Crystal record: Bi2NbVO8 (I-4m2)

Bi2NbVO8 was derived from BiVO4 (I41/amd) by replacing 50% of the V by Nb in an ordered pattern.

We optimised the atoms and lattice with plane-wave PBEsol in VASP, keeping the symmetry. We then ran the hybrid B3LYP (VASP) on the result. For comparison we relaxed it with the machine-learned potential PET-OMat-S and LAK (VASP).

Computing times, on virtual CPUs of a shared Intel Xeon server
Method | k-points | One run
PBEsol (VASP) | 5×5×5 | 3.8 min on 1 CPU
LAK (VASP) | 5×5×5 | 3.7 min on 2 CPUs
B3LYP (VASP) | 3×3×3 | 2.5 min on 16 CPUs
PET-OMat-S | n/a | under 1 s on 1 CPU
One run is the wall time to compute the 12-atom cell from scratch, at fixed geometry with those k-points, plus any analysis of its bands, orbitals and charges, which differs between methods.

The B3LYP k-mesh misses a band edge, which was reached by a step of 0.08 eV along the PBEsol bands. Spin-orbit coupling is left out of the properties listed below, though the crystal holds Bi.

Property | Method and value
Band gap (eV) | PBEsol gives 2.61, B3LYP gives 4.12, LAK gives 3.18
Formation energy (eV/atom) | PBEsol gives −2.079, LAK gives −2.212
Volume per atom (Å³) | PBEsol gives 14.91, PET-OMat-S gives 15.52, LAK gives 15.46
Mean static permittivity | PBEsol gives 52.9
Bulk modulus (GPa) | PBEsol gives 122, PET-OMat-S gives 113
Harmonic-mean hole mass (m_e) | PBEsol gives 0.69, LAK gives 0.79

In PBEsol the gap is indirect; the valence edge is mainly O p and Bi s; the conduction edge is mainly V d.

At 0 K, PBEsol finds no imaginary vibration at the zone centre.

The crystal is tetragonal (I-4m2). Its primitive cell in extended XYZ format, in Å:
12
Lattice="-3.6862 3.6862 3.2911 3.6862 -3.6862 3.2911 3.6862 3.6862 -3.2911" pbc="T T T"
O 2.351 3.686 1.086
O 3.686 1.39 2.855
O 2.296 0 0.436
O 3.686 -1.39 2.855
O 0 1.335 2.205
O 1.335 0 4.377
O 3.686 2.351 -1.086
O 5.076 0 0.436
Nb 3.686 0 1.646
V 0 0 3.291
Bi 0 0 0
Bi 0 3.686 1.646

Nb has 4 O at 1.84 Å; V has 4 O at 1.72 Å; Bi has 8 O at 2.34 to 2.58 Å.